Relaxed structures: Sr3Zr2RuO9

One point defect at a time was put into Sr3Zr2RuO9: O vacancy (site 2 of 4); O interstitial; Ru interstitial. The perfect cell has 30 atoms. Its lattice was held, and the atoms relaxed.

Sr3Zr2RuO9 (P4/mmm), spin-polarized, relaxed in PBEsol:
{"group": "P4/mmm", "cell": {"a": 4.062, "c": 12.173}, "sites": [["O", "1a", 0, 0, 0], ["O", "2e", 0, 0.5, 0.5], ["O", "2g", 0, 0, 0.3402], ["O", "4i", 0, 0.5, 0.1697], ["Ru", "1b", 0, 0, 0.5], ["Sr", "1c", 0.5, 0.5, 0], ["Sr", "2h", 0.5, 0.5, 0.343], ["Zr", "2g", 0, 0, 0.1702]]}

A neutral O vacancy (site 2 of 4) in Sr3Zr2RuO9 (P4/mmm), 30-atom cell, spin-polarized, relaxed in r2SCAN:
{"group": "I4/mmm", "cell": {"a": 5.777, "c": 24.457}, "sites": [["O", "2b", 0, 0, 0.5], ["O", "4e", 0, 0, 0.1692], ["O", "4e", 0, 0, 0.335], ["O", "8f", 0.25, 0.25, 0.25], ["O", "16m", 0.2435, 0.2435, 0.0722], ["Ru", "4e", 0, 0, 0.2521], ["Sr", "4c", 0, 0.5, 0], ["Sr", "8g", 0, 0.5, 0.1804], ["Zr", "4e", 0, 0, 0.0909], ["Zr", "4e", 0, 0, 0.4185]]}

A neutral O vacancy (site 2 of 4) in Sr3Zr2RuO9 (P4/mmm), 30-atom cell, spin-polarized, relaxed in PBEsol:
{"group": "I4/mmm", "cell": {"a": 5.745, "c": 24.346}, "sites": [["O", "2b", 0, 0, 0.5], ["O", "4e", 0, 0, 0.1697], ["O", "4e", 0, 0, 0.3345], ["O", "8f", 0.25, 0.25, 0.25], ["O", "16m", 0.2436, 0.2436, 0.0719], ["Ru", "4e", 0, 0, 0.2521], ["Sr", "4c", 0, 0.5, 0], ["Sr", "8g", 0, 0.5, 0.1807], ["Zr", "4e", 0, 0, 0.091], ["Zr", "4e", 0, 0, 0.4184]]}

A neutral O interstitial in Sr3Zr2RuO9 (P4/mmm), 30-atom cell, spin-polarized, relaxed in r2SCAN:
{"group": "I4mm", "cell": {"a": 5.777, "c": 24.457}, "sites": [["O", "2a", 0, 0, 0.4155], ["O", "4b", 0, 0.5, 0.0004], ["O", "4b", 0, 0.5, 0.17], ["O", "4b", 0, 0.5, 0.3296], ["O", "8c", 0.2233, 0.2233, 0.9146], ["O", "8c", 0.2484, 0.2484, 0.586], ["O", "8c", 0.2498, 0.2498, 0.2484], ["Ru", "4b", 0, 0.5, 0.2497], ["Sr", "2a", 0, 0, 0.169], ["Sr", "2a", 0, 0, 0.3173], ["Sr", "2a", 0, 0, 0.5136], ["Sr", "2a", 0, 0, 0.6743], ["Sr", "2a", 0, 0, 0.8323], ["Sr", "2a", 0, 0, 0.9956], ["Zr", "4b", 0, 0.5, 0.0856], ["Zr", "4b", 0, 0.5, 0.4151]]}

A neutral O interstitial in Sr3Zr2RuO9 (P4/mmm), 30-atom cell, spin-polarized, relaxed in PBEsol:
{"group": "I4mm", "cell": {"a": 5.745, "c": 24.346}, "sites": [["O", "2a", 0, 0, 0.4157], ["O", "4b", 0, 0.5, 0.0003], ["O", "4b", 0, 0.5, 0.1702], ["O", "4b", 0, 0.5, 0.3295], ["O", "8c", 0.2197, 0.2197, 0.9143], ["O", "8c", 0.2482, 0.2482, 0.5864], ["O", "8c", 0.2494, 0.2494, 0.2483], ["Ru", "4b", 0, 0.5, 0.2497], ["Sr", "2a", 0, 0, 0.1688], ["Sr", "2a", 0, 0, 0.3181], ["Sr", "2a", 0, 0, 0.5131], ["Sr", "2a", 0, 0, 0.674], ["Sr", "2a", 0, 0, 0.833], ["Sr", "2a", 0, 0, 0.9949], ["Zr", "4b", 0, 0.5, 0.0856], ["Zr", "4b", 0, 0.5, 0.415]]}

A neutral Ru interstitial in Sr3Zr2RuO9 (P4/mmm), 30-atom cell, spin-polarized, relaxed in r2SCAN:
{"group": "I4mm", "cell": {"a": 5.777, "c": 24.457}, "sites": [["O", "4b", 0, 0.5, 0.0013], ["O", "4b", 0, 0.5, 0.1693], ["O", "4b", 0, 0.5, 0.3302], ["O", "8c", 0.2401, 0.2401, 0.9169], ["O", "8c", 0.245, 0.245, 0.747], ["O", "8c", 0.2488, 0.2488, 0.0865], ["Ru", "2a", 0, 0, 0.415], ["Ru", "4b", 0, 0.5, 0.249], ["Sr", "2a", 0, 0, 0.1663], ["Sr", "2a", 0, 0, 0.3048], ["Sr", "2a", 0, 0, 0.5244], ["Sr", "2a", 0, 0, 0.6761], ["Sr", "2a", 0, 0, 0.825], ["Sr", "2a", 0, 0, 0.9996], ["Zr", "4b", 0, 0.5, 0.0864], ["Zr", "4b", 0, 0.5, 0.4146]]}

A neutral Ru interstitial in Sr3Zr2RuO9 (P4/mmm), 30-atom cell, spin-polarized, relaxed in PBEsol:
{"group": "I4mm", "cell": {"a": 5.745, "c": 24.346}, "sites": [["O", "4b", 0, 0.5, 0.0014], ["O", "4b", 0, 0.5, 0.1694], ["O", "4b", 0, 0.5, 0.33], ["O", "8c", 0.2406, 0.2406, 0.9173], ["O", "8c", 0.2443, 0.2443, 0.7469], ["O", "8c", 0.2486, 0.2486, 0.0867], ["Ru", "2a", 0, 0, 0.415], ["Ru", "4b", 0, 0.5, 0.249], ["Sr", "2a", 0, 0, 0.1657], ["Sr", "2a", 0, 0, 0.3046], ["Sr", "2a", 0, 0, 0.5245], ["Sr", "2a", 0, 0, 0.6758], ["Sr", "2a", 0, 0, 0.8242], ["Sr", "2a", 0, 0, 0.9997], ["Zr", "4b", 0, 0.5, 0.0864], ["Zr", "4b", 0, 0.5, 0.4144]]}
